Computed properties of CsNa2Bi (Pmmn)

The starting structure is a calculated one from the Alexandria database (agm002347466).

How was it computed?
Our DFT code relaxed the cell in r2SCAN, with our DFT code's soft PAW datasets, plane waves to 500 eV, Gaussian smearing of 0.1 eV. A copy was also relaxed with PBEsol (our DFT code), the machine-learned potential PET-OMAD-S+D3(BJ) and the hybrid HSE06 (our DFT code).

Computing times, on virtual CPUs of a shared AMD EPYC server
Method | k-points | One run
r2SCAN (our DFT code) | 7×5×5 | 86 s on 1 CPU
r2SCAN (VASP) | 7×5×5 | not given
PBEsol (our DFT code) | 7×5×5 | 42 s on 1 CPU
r2SCAN+SOC (our DFT code) | 7×5×5 | 96 s on 4 CPUs
mTASK (VASP) | 7×5×5 | not given
HSE06 (our DFT code) | 2×2×2 | 47 s on 1 CPU
PET-OMAD-S+D3(BJ) | n/a | under 1 s on 1 CPU
One run is the wall time to compute the 8-atom cell from scratch, at fixed geometry with those k-points, plus any analysis of its bands, orbitals and charges, which differs between methods. Semilocal runs correct the energies, forces and stresses of HSE06 (our DFT code) for a coarse k-mesh, and a single run's time leaves them out.

The density of states is a broadened average over interpolated bands, and can be 20% or more from the value at the Fermi level itself.

Where are the atoms?
The crystal is orthorhombic, Pmmn (No. 59, origin choice 1), with a = 5.503 Å, b = 7.721 Å, c = 7.757 Å. Its sites are Na 4e (0, 0.211, 0.605); Cs 2a (0, 0, 0.089); Bi 2b (0, 1/2, 0.305).

What does the calculation predict?
Property | Method and value
Formation energy (eV/atom) | r2SCAN gives −0.515, PBEsol gives −0.392, PET-OMAD-S+D3(BJ) gives −0.414, HSE06 gives −0.447
Bulk modulus (GPa) | PBEsol gives 11, PET-OMAD-S+D3(BJ) gives 14
Density of states within 0.4 eV of E_F (states/eV per atom) | PBEsol gives 0.39
Shear modulus (GPa) | PBEsol gives 6, PET-OMAD-S+D3(BJ) gives 10

Local-orbital rev-vdW-DF2 in the program CP2K has no result, as its relaxation didn't settle in 14 steps.

What is known of its stability?
At 0 K, PBEsol finds no imaginary vibration at the zone centre.